Trigonal BaSr2Pt3Sb3 from first principles

This crystal was derived from BaPtSb (P-6m2) by replacing 66.7% of the Ba by Sr in an ordered pattern.

Method
Structure relaxed by PBEsol in a DFT program. Relaxed separately: the machine-learned potential PET-MAD-S 1.6 and r2SCAN.

Computing times, on virtual CPUs of a shared Intel Xeon (Granite Rapids) server
Method | k-points | One run
PBEsol | 5×5×5 | 33 s on 1 CPU
r2SCAN | 5×5×5 | 68 s on 1 CPU
PET-MAD-S 1.6 | n/a | under 1 s on 1 CPU
One run is the wall time to compute the 9-atom cell from scratch, at fixed geometry with those k-points, plus any analysis of its bands, orbitals and charges, which differs between methods.

The density of states is a broadened average over interpolated bands, and can be 20% or more from the value at the Fermi level itself.

Properties
Property | PBEsol | PET-MAD-S 1.6 | r2SCAN
Formation energy (eV/atom) | −0.919 | −1.081 | n/a
Volume per atom (Å³) | 27.10 | 28.13 | 28.03
Bulk modulus (GPa) | 67 | 64 | n/a
Density of states within 0.4 eV of E_F (states/eV per atom) | 0.52 | n/a | 0.49
Shear modulus (GPa) | 26 | 21 | n/a
Debye temperature from elasticity (K) | 195 | 174 | n/a

It has no band gap in PBEsol, and the states at the Fermi level are mainly Pt d and Sb p.

Stability
At 0 K, PBEsol finds no imaginary vibration at the zone centre. Its PBEsol energy of mixing from BaPtSb and SrPtSb in the P-6m2 structure is +11 meV/atom.

Structure
data_BaSr2Pt3Sb3
_symmetry_space_group_name_H-M 'R32'
_symmetry_Int_Tables_number 155
_cell_length_a 7.829
_cell_length_b 7.829
_cell_length_c 13.786
_cell_angle_alpha 90
_cell_angle_beta 90
_cell_angle_gamma 120
loop_
_atom_site_label
_atom_site_fract_x
_atom_site_fract_y
_atom_site_fract_z
Sb1 0 0.6695 0
Sr1 0 0 0.1676
Ba1 0 0 0.5
Pt1 0 0.3345 0